MgBe3Se4 (P-43m)

This crystal was derived from MgSe (F-43m) by replacing 75% of the Mg by Be in an ordered pattern.

How was it computed?
The geometry is from r2SCAN (VASP, 450 eV cutoff) under symmetry constraints. Single-point runs followed with G0W0@r2SCAN (VASP).

Computing times, on virtual CPUs of a shared Intel Xeon server
Method | k-points | One run
r2SCAN (VASP) | 5×5×5 | 41 s on 1 CPU
HSE06 (VASP) | 3×3×3 | 53 s on 1 CPU
G0W0@r2SCAN (VASP) | 3×3×3 | 4 min on 8 CPUs
evGW0@PBEsol (VASP) | 2×2×2 | 5.1 min on 2 CPUs
One run is the wall time to compute the 8-atom cell from scratch, at fixed geometry with those k-points, plus any analysis of its bands, orbitals and charges, which differs between methods.

The G0W0@r2SCAN gap is rough, as its basis and k-mesh aren't fully converged. For the thermal conductivity, force constants were fitted to randomly displaced supercells, with k-meshes of their own, for the phonons' Boltzmann equation with three-phonon, four-phonon and isotope scattering. The crystal is perfect, ordered and at its 0 K volume, and conduction and scattering by electrons are left out. With r2SCAN or PBEsol, half of about 90 measured crystals came within a fifth and nine in ten within a factor of 2, not counting the softest and most anharmonic, for which no value is given. Where no program gave Born charges under r2SCAN, PBEsol's were used, which in eleven tests changed a value by up to 4%. A random alloy can conduct several times less than an ordered one, and tens of times less if its masses differ widely. A learned potential lacks long-range dipole forces, and is typically 10 to 25% from DFT.

Where are the atoms?
data_MgBe3Se4
_symmetry_space_group_name_H-M 'P-43m'
_symmetry_Int_Tables_number 215
_cell_length_a 5.372
_cell_length_b 5.372
_cell_length_c 5.372
_cell_angle_alpha 90
_cell_angle_beta 90
_cell_angle_gamma 90
loop_
_atom_site_label
_atom_site_fract_x
_atom_site_fract_y
_atom_site_fract_z
Be1 0 0.5 0.5
Mg1 0 0 0
Se1 0.2665 0.2665 0.7335

What is known of its stability?
At 0 K, r2SCAN finds no imaginary vibration at the zone centre. Its r2SCAN energy of mixing from MgSe and BeSe in the F-43m structure is +73 meV/atom.

What does the calculation predict?
Property | Method and value
Band gap (eV) | r2SCAN gives 3.25, G0W0@r2SCAN gives 4.15
Formation energy (eV/atom) | r2SCAN gives −1.000
Volume per atom (Å³) | r2SCAN gives 19.38
Mean lattice thermal conductivity at 300 K (W/(m K)) | r2SCAN gives 30.1

In r2SCAN the gap is direct in this ordered cell; the valence edge is mainly Se p; the conduction edge is mainly Be p and Se d. The self-consistent evGW0@PBEsol in the program VASP gives a band gap of 3.85 eV.